Relaxed structures: FeSb2O6

The outermost plane of O on both faces of a (100) film of FeSb2O6 was replaced by S or Se. The film has 36 atoms in its cell. They relaxed, at the in-plane lattice that an earlier step gave it.

A (100) film of FeSb2O6, about 9 Å thick, spin-polarized, relaxed in PBEsol:
36
Lattice="4.6972 0 0 0 9.4475 0 0 0 21.8743" pbc="T T F"
O 3.966 1.51 6.462
O 3.85 4.724 6.458
O 3.966 7.938 6.462
Fe 4.54 0 7.391
Sb 4.593 3.113 7.411
Sb 4.593 6.334 7.411
O 0.99 1.536 8.299
O 0.978 4.724 8.259
O 0.99 7.911 8.299
O 3.282 0 8.924
O 3.259 3.117 8.888
O 3.259 6.331 8.888
Fe 2.267 4.724 9.742
Sb 2.304 1.57 9.773
Sb 2.304 7.878 9.773
O 1.418 0 10.708
O 1.382 3.132 10.661
O 1.382 6.316 10.661
O 3.73 1.592 11.213
O 3.766 4.724 11.167
O 3.73 7.855 11.213
Fe 4.616 0 12.132
Sb 4.653 3.154 12.101
Sb 4.653 6.293 12.101
O 0.91 1.607 12.986
O 0.933 4.724 12.95
O 0.91 7.84 12.986
O 3.327 0 13.615
O 3.339 3.187 13.575
O 3.339 6.26 13.575
Sb 2.244 1.61 14.463
Fe 2.192 4.724 14.483
Sb 2.244 7.837 14.463
O 1.501 0 15.417
O 1.617 3.214 15.413
O 1.617 6.234 15.413

A (100) film of FeSb2O6, about 9 Å thick, spin-polarized, relaxed in r2SCAN:
36
Lattice="4.6972 0 0 0 9.4475 0 0 0 21.8743" pbc="T T F"
O 3.969 1.544 6.469
O 3.826 4.724 6.504
O 3.969 7.904 6.469
Fe 4.548 0 7.398
Sb 4.592 3.117 7.423
Sb 4.592 6.331 7.423
O 0.992 1.555 8.325
O 0.946 4.724 8.262
O 0.992 7.893 8.325
O 3.271 0 8.935
O 3.264 3.084 8.883
O 3.264 6.363 8.883
Sb 2.311 1.571 9.779
Fe 2.283 4.724 9.751
Sb 2.311 7.876 9.779
O 1.442 0 10.696
O 1.373 3.098 10.673
O 1.373 6.35 10.673
O 3.722 1.626 11.201
O 3.79 4.724 11.178
O 3.722 7.821 11.201
Fe 4.632 0 12.123
Sb 4.66 3.153 12.096
Sb 4.66 6.295 12.096
O 0.923 4.724 12.939
O 0.916 1.64 12.991
O 0.916 7.808 12.991
O 3.341 3.169 13.549
O 3.341 6.279 13.549
O 3.295 0 13.612
Sb 2.243 1.607 14.451
Fe 2.199 4.724 14.477
Sb 2.243 7.84 14.451
O 1.477 0 15.371
O 1.621 3.18 15.406
O 1.621 6.268 15.406

A (100) film of FeSb2O6, about 9 Å thick, with S for the outermost O, spin-polarized, relaxed in PBEsol:
36
Lattice="4.6972 0 0 0 9.4475 0 0 0 21.9559" pbc="T T F"
S 4.035 1.054 5.853
S 4.035 8.393 5.853
S 3.155 4.724 6.105
Sb 4.644 3.159 7.364
Sb 4.644 6.288 7.364
Fe 0.09 0 7.644
O 0.97 1.476 8.414
O 0.797 4.724 8.411
O 0.97 7.972 8.414
O 3.245 3.079 8.867
O 3.245 6.368 8.867
O 3.313 0 8.954
Fe 2.321 4.724 9.709
Sb 2.36 1.562 9.842
Sb 2.36 7.886 9.842
O 1.468 3.14 10.715
O 1.468 6.307 10.715
O 1.501 0 10.823
O 3.849 4.724 11.133
O 3.817 1.583 11.241
O 3.817 7.864 11.241
Sb 0.012 3.162 12.114
Sb 0.012 6.285 12.114
Fe 4.67 0 12.247
O 0.965 4.724 13.002
O 0.897 1.644 13.089
O 0.897 7.803 13.089
O 3.146 0 13.545
O 3.319 3.248 13.541
O 3.319 6.199 13.541
Fe 2.439 4.724 14.312
Sb 2.296 1.565 14.592
Sb 2.296 7.883 14.592
S 0.806 0 15.851
S 1.686 3.67 16.103
S 1.686 5.778 16.103

A (100) film of FeSb2O6, about 9 Å thick, with S for the outermost O, spin-polarized, relaxed in r2SCAN:
36
Lattice="4.6972 0 0 0 9.4475 0 0 0 21.9559" pbc="T T F"
S 3.975 1.044 5.84
S 3.975 8.404 5.84
S 3.152 4.724 6.128
Sb 4.658 3.163 7.377
Sb 4.658 6.285 7.377
Fe 0.094 0 7.666
O 0.757 4.724 8.429
O 0.983 1.479 8.452
O 0.983 7.968 8.452
O 3.259 3.035 8.857
O 3.259 6.413 8.857
O 3.314 0 8.985
Fe 2.342 4.724 9.709
Sb 2.373 1.562 9.852
Sb 2.373 7.886 9.852
O 1.469 3.107 10.723
O 1.469 6.341 10.723
O 1.532 0 10.821
O 3.881 4.724 11.135
O 3.818 1.617 11.233
O 3.818 7.831 11.233
Sb 0.025 3.162 12.104
Sb 0.025 6.285 12.104
Fe 4.69 0 12.247
O 0.965 4.724 12.971
O 0.91 1.689 13.099
O 0.91 7.758 13.099
O 3.106 0 13.527
O 3.331 3.244 13.504
O 3.331 6.203 13.504
Fe 2.443 4.724 14.29
Sb 2.309 1.561 14.579
Sb 2.309 7.886 14.579
S 0.804 0 15.828
S 1.626 3.68 16.116
S 1.626 5.768 16.116

A (100) film of FeSb2O6, about 9 Å thick, with Se for the outermost O, spin-polarized, relaxed in PBEsol:
36
Lattice="4.6972 0 0 0 9.4475 0 0 0 21.9559" pbc="T T F"
Se 3.964 1.188 5.692
Se 3.964 8.26 5.692
Se 3 4.724 6.014
Sb 0.016 3.167 7.401
Sb 0.016 6.281 7.401
Fe 0.07 0 7.595
O 0.974 1.492 8.383
O 0.974 7.956 8.383
O 0.807 4.724 8.511
O 3.313 0 8.925
O 3.272 3.086 8.871
O 3.272 6.361 8.871
Fe 2.357 4.724 9.745
Sb 2.376 1.568 9.828
Sb 2.376 7.879 9.828
O 1.488 3.137 10.728
O 1.488 6.311 10.728
O 1.504 0 10.785
O 3.837 1.587 11.228
O 3.853 4.724 11.17
O 3.837 7.861 11.228
Sb 0.027 3.156 12.128
Sb 0.027 6.292 12.128
Fe 0.008 0 12.211
O 0.964 4.724 13.031
O 0.923 1.638 13.085
O 0.923 7.81 13.085
O 3.155 0 13.445
O 3.323 3.232 13.573
O 3.323 6.215 13.573
Fe 2.419 4.724 14.361
Sb 2.364 1.557 14.555
Sb 2.364 7.891 14.555
Se 0.651 0 15.942
Se 1.615 3.536 16.264
Se 1.615 5.912 16.264

A (100) film of FeSb2O6, about 9 Å thick, with Se for the outermost O, spin-polarized, relaxed in r2SCAN:
36
Lattice="4.6972 0 0 0 9.4475 0 0 0 21.9559" pbc="T T F"
Se 3.905 1.178 5.664
Se 3.905 8.269 5.664
Se 3.028 4.724 6.005
Sb 0.025 3.162 7.408
Sb 0.025 6.286 7.408
Fe 0.066 0 7.629
O 0.99 1.498 8.428
O 0.99 7.949 8.428
O 0.765 4.724 8.504
O 3.284 3.035 8.857
O 3.284 6.412 8.857
O 3.312 0 8.962
Fe 2.372 4.724 9.735
Sb 2.387 1.568 9.842
Sb 2.387 7.88 9.842
O 1.484 3.103 10.732
O 1.484 6.345 10.732
O 1.537 0 10.789
O 3.832 1.621 11.224
O 3.886 4.724 11.166
O 3.832 7.826 11.224
Sb 0.038 3.156 12.114
Sb 0.038 6.292 12.114
Fe 0.024 0 12.221
O 0.963 4.724 12.994
O 0.935 1.688 13.098
O 0.935 7.759 13.098
O 3.113 0 13.452
O 3.339 3.226 13.527
O 3.339 6.222 13.527
Fe 2.415 4.724 14.327
Sb 2.374 1.562 14.548
Sb 2.374 7.886 14.548
Se 0.679 0 15.951
Se 1.556 3.546 16.292
Se 1.556 5.902 16.292
